Crystal record: CsLuNiO3 (Imm2)

This crystal was built from CsLuCuO3 (Imm2; itself made from Ba2CuO3 by substitution) by replacing Cu by Ni.

Structure relaxed by LDA in the program VASP. Also run on that structure: r2SCAN (VASP).

Computing times, on virtual CPUs of a shared server
Method | k-points | One run
LDA (VASP) | 10×10×10 | 2.9 min on 2 CPUs
r2SCAN (VASP) | 10×10×10 | 8.3 min on 4 CPUs
One run is the wall time to compute the 6-atom cell from scratch, at fixed geometry with those k-points, plus any analysis of its bands, orbitals and charges, which differs between methods.

A machine-learned potential finds that this structure, once disturbed, distorts and gains at least 488 meV per atom. The density of states is a broadened average over interpolated bands, and can be 20% or more from the value at the Fermi level itself. The orbitals' densities at the program's own Fermi level add up to more than the LDA density of states. Two such values in three are over 10% too low, and some by half. The properties listed below are for a state with no moment on Ni. LDA (VASP): With the Lu_3 pseudopotential, Lu's bonds to O and F come out up to about 1% shorter than in all-electron runs with the same functional, and volumes up to 4% smaller. A review of the runs doubts the density of states from LDA (VASP), as the average over energy may be far from the value at the Fermi level itself, and can even change the other way.

Method | Band gap (eV) | Formation energy (eV/atom) | Volume per atom (Å³) | Density of states at E_F (states/eV per atom)
LDA | 0.00 | −1.958 | 13.82 | 0.24
r2SCAN | 0.43 | n/a | n/a | n/a

It has no band gap in LDA, and the states at the Fermi level are mainly Ni d and O p. Local-orbital PBE in the program CP2K has no result, as its relaxation didn't settle in 14 steps. The machine-learned potential PET-OMat-S has no result, as it relaxes the crystal to another structure.

data_CsLuNiO3
_symmetry_space_group_name_H-M 'Imm2'
_symmetry_Int_Tables_number 44
_cell_length_a 3.603
_cell_length_b 3.825
_cell_length_c 12.036
_cell_angle_alpha 90
_cell_angle_beta 90
_cell_angle_gamma 90
loop_
_atom_site_label
_atom_site_fract_x
_atom_site_fract_y
_atom_site_fract_z
O1 0 0 0.9655
O2 0.5 0 0.3545
O3 0 0.5 0.1842
Ni1 0 0.5 0.0043
Cs1 0.5 0 0.1389
Lu1 0 0.5 0.3526